Relaxed structures: Ba2HfZrO6

In Ba2HfZrO6, every Ba atom was replaced by Mg, Ca, Sr or Pb. Each began in the structure of Ba2HfZrO6, and the atoms and the lattice relaxed within its symmetry.

Pb2HfZrO6 (P4/mmm), unstable to distortion according to a learned potential, relaxed in PBE (VASP):
{"group": "P4/mmm", "cell": {"a": 5.898, "c": 4.169}, "sites": [["Hf", "1b", 0, 0, 0.5], ["O", "1a", 0, 0, 0], ["O", "1c", 0.5, 0.5, 0], ["O", "4k", 0.2487, 0.2487, 0.5], ["Pb", "2f", 0, 0.5, 0], ["Zr", "1d", 0.5, 0.5, 0.5]]}

Sr2HfZrO6 (P4/mmm), held on the lattice of Ba2HfZrO6, relaxed in PBE (VASP):
{"group": "P4/mmm", "cell": {"a": 5.966, "c": 4.218}, "sites": [["Hf", "1b", 0, 0, 0.5], ["O", "1a", 0, 0, 0], ["O", "1c", 0.5, 0.5, 0], ["O", "4k", 0.2487, 0.2487, 0.5], ["Sr", "2f", 0, 0.5, 0], ["Zr", "1d", 0.5, 0.5, 0.5]]}
